Relaxed structures: TaGeSi

Films of TaGeSi with (0001) faces were cut to different thicknesses. Each has the bulk's composition, and bare surfaces. The in-plane lattice was held at the bulk's, and all atoms relaxed.

The (0001) surface of TaGeSi (P3212), 6.6 Å film, relaxed in PBEsol (GPAW):
9
Lattice="4.8561 0 0 -2.4281 4.2055 0 0 0 17.4298" pbc="T T F"
Ge 3.748 0.601 6.332
Si 1.257 2.083 6.447
Ta -1.084 3.423 6.607
Ge 1.205 0.696 8.715
Si 3.528 2.037 8.715
Ta 1.094 3.435 8.715
Ta -0.006 1.555 10.823
Si 2.433 0.047 10.983
Ge 2.395 2.945 11.097
